SrPdNiZn (R3m)

This crystal was built from SrIrNiZn (R3m) by replacing Ir by Pd.

Structure relaxed by r2SCAN in our DFT code. Relaxed separately: PBEsol (our DFT code).

Computing times, on virtual CPUs of a shared AMD EPYC server
Method | k-points | One run
r2SCAN (our DFT code) | 11×11×11 | 98 s on 1 CPU
PBEsol (our DFT code) | 11×11×11 | 67 s on 1 CPU
MS2 (VASP) | 11×11×11 | not given
HSE06 (our DFT code) | 9×9×9 | 85 s on 6 CPUs
HISS+SOC (our DFT code) | 9×9×9 | 3.9 min on 16 CPUs
One run is the wall time to compute the 4-atom cell from scratch, at fixed geometry with those k-points, plus any analysis of its bands, orbitals and charges, which differs between methods.

In a related crystal, the resistivity from phonons at 300 K (mean over directions) still moved with denser meshes of phonons and over the Fermi surface. The properties listed below are for a state with no moment on Ni. The plasma energy is the unscreened one, from the bands' slopes on the Fermi surface, which was sampled on a fine grid of its own, and not on the k-mesh. It is not the plasmon's energy, which is shifted by transitions between bands. Among metals that have been measured, Drude fits to optical data mostly come within 10% of such values for simple and noble metals. They are up to about 40% lower for transition metals and their compounds, and lower still for strongly correlated ones. The mean over directions is a root mean square, and can be far from the value in any one direction: here the values in the basal plane and along c differ by a factor of up to 1.8. The resistivity is only the part that phonons cause in a perfect, ordered crystal, by the Boltzmann equation with harmonic phonons and no thermal expansion. In tests, half of 74 compounds measured 1.1 to 2 times r2SCAN's value, or 1.2 to 2.1 times PBEsol's, in part from their defects. A quarter measured more, carbides often several times as much, and a few about a third less than was computed. The mean over directions is the inverse of the mean conductivity, and is near a polycrystal's value.

The crystal is trigonal (R3m). Its primitive cell in extended XYZ format, in Å:
4
Lattice="2.1507 3.7251 0 -2.1507 3.7251 0 0 -2.4834 5.2276" pbc="T T T"
Ni 0 4.967 2.259
Zn 0 0 2.919
Sr 0 4.967 5.171
Pd 0 2.483 2.565

Property | Method and value
Formation energy (eV/atom) | r2SCAN gives −0.316, PBEsol gives −0.290
Volume per atom (Å³) | r2SCAN gives 20.94, PBEsol gives 20.40
Resistivity from phonons at 300 K (mean over directions), in μΩ cm | r2SCAN gives 16.8, PBEsol gives 15.9
Drude plasma energy (mean over directions), in eV | r2SCAN gives 4.64, PBEsol gives 4.55

It has no band gap in r2SCAN. It has none in HSE06 or HISS+SOC either.

At 0 K, r2SCAN finds no imaginary vibration in a supercell of 256 atoms, though the machine-learned potential MACE-MPA-0 finds a vibration that is very soft or unstable.